Cubic LiBiHf2O6 from first principles

LiBiHf2O6 was derived from NaLaTi2O6 (Fm-3m; itself made from NaLaHf2O6 by substitution) by replacing La by Bi, then replacing Ti by Hf, then replacing Na by Li.

The geometry is from r2SCAN (VASP, 520 eV cutoff) under symmetry constraints. Single-point runs followed with the hybrid HSE06@PBE (GPAW). Values from PBEsol (Quantum ESPRESSO) follow a separate relaxation.

Computing times, on virtual CPUs of a shared Intel Xeon server
Method | k-points | One run
r2SCAN (VASP) | 6×6×6 | not given
PBEsol (Quantum ESPRESSO) | 6×6×6 | 3.2 min on 2 CPUs
r2SCAN+rVV10 (VASP) | 6×6×6 | not given
HSE06@PBE (GPAW) | 3×3×3 | not given
One run is the wall time to compute the 10-atom cell from scratch, at fixed geometry with those k-points, plus any analysis of its bands, orbitals and charges, which differs between methods.

A machine-learned potential finds that this structure, once disturbed, distorts and gains at least 222 meV per atom. Spin-orbit coupling is left out of the properties listed below, though the crystal holds Bi.

Cubic, Fm-3m (No. 225), with a = 8.129 Å
O 24d (0, 1/4, 1/4)
Li 4b (0, 0, 1/2)
Hf 8c (1/4, 1/4, 1/4)
Bi 4a (0, 0, 0)

Hf has 6 O at 2.03 Å.

At 0 K, LDA in the program VASP finds it unstable, with imaginary vibration at the zone centre (down to 301i cm⁻¹).

Property | r2SCAN | HSE06@PBE | PBEsol
Band gap (eV) | 1.41 | 2.46 | 1.00
Formation energy (eV/atom) | −2.728 | n/a | −2.515
Volume per atom (Å³) | 13.43 | n/a | 13.36

In r2SCAN the gap is nearly direct; the valence edge is mainly O p; the conduction edge is mainly Bi p.